Crystal record: CsCaInBr2Cl4 (C2)

This crystal was derived from CsZnInCl6 (P312) by replacing 33.3% of the Cl by Br in an ordered pattern, then replacing Zn by Ca.

The geometry is from r2SCAN (our DFT code, 500 eV cutoff) under symmetry constraints. Single-point runs followed with the hybrid HSE06 (VASP). Values from PBEsol (our DFT code) follow a separate relaxation.

Computing times, on virtual CPUs of a shared AMD EPYC server
Method | k-points | One run
r2SCAN (our DFT code) | 5×5×3 | 83 s on 1 CPU
PBEsol (our DFT code) | 5×5×3 | 72 s on 1 CPU
r2SCAN+D4+SOC (our DFT code) | 5×5×3 | 3.6 min on 6 CPUs
HSE06 (VASP) | 3×3×2 | not given
DD-r2SCANH (VASP) | 3×3×2 | not given
HSE06+BSE (VASP) | 4×4×3 | not given
One run is the wall time to compute the 9-atom cell from scratch, at fixed geometry with those k-points, plus any analysis of its bands, orbitals and charges, which differs between methods. One run of DD-r2SCANH (VASP) leaves out the run for its permittivity. The time of a method with +BSE in its name includes its semilocal bands and screening, but not the run whose gap it borrows.

The formation energy's elemental references include the Br2 molecule.

data_CsCaInBr2Cl4
_symmetry_space_group_name_H-M 'C2'
_symmetry_Int_Tables_number 5
_cell_length_a 7.099
_cell_length_b 11.985
_cell_length_c 7.83
_cell_angle_alpha 90
_cell_angle_beta 93.37
_cell_angle_gamma 90
loop_
_atom_site_label
_atom_site_fract_x
_atom_site_fract_y
_atom_site_fract_z
Cl1 0.2122 0.1736 0.679
Br1 0.3215 0.3096 0.2876
Cl2 0.3661 0.0058 0.3098
Ca1 0 0.3292 0.5
In1 0 0.6627 0.5
Cs1 0 0.0302 0

Property | Method and value
Band gap (eV) | r2SCAN gives 3.90, HSE06 gives 4.65, PBEsol gives 3.34
Formation energy (eV/atom) | r2SCAN gives −1.991, PBEsol gives −1.767
Volume per atom (Å³) | r2SCAN gives 36.95, PBEsol gives 35.85
Mean static permittivity | r2SCAN gives 5.8, PBEsol gives 6.4
Bulk modulus (GPa) | PBEsol gives 13

In r2SCAN the gap is nearly direct; the valence edge is mainly Br p. The hybrid DD-r2SCANH in the program VASP disagrees on the band gap, giving 6.73 eV. Excitons were added by the Bethe-Salpeter equation (HSE06+BSE, in VASP), on PBEsol bands moved rigidly to the gap of HSE06. In tests, such excitons' binding energies lay up to 35% above those of published calculations. The ions are held still. In a polar crystal their screening weakens the real binding, at times severalfold if it is well under 1 eV. The equation's k-mesh and limited bands can put its refractive index 5% off, or 10% near the absorption edge. HSE06's gap is often 1 to 3 eV too narrow in a wide-gap crystal, and about 1 eV in a thin film, which puts the excitons too low by as much, and an index up to 15% too high. In HSE06+BSE, the lowest direct exciton's binding energy is 1.69 eV, the lowest bright exciton's energy is 3.59 eV and the mean refractive index at 589 nm is 1.83. The binding energy counts from the smallest direct gap, and that exciton is dark or weak.

At 0 K, r2SCAN finds no imaginary vibration at the zone centre, though the machine-learned potential PET-OMat-S finds a vibration that is very soft or unstable.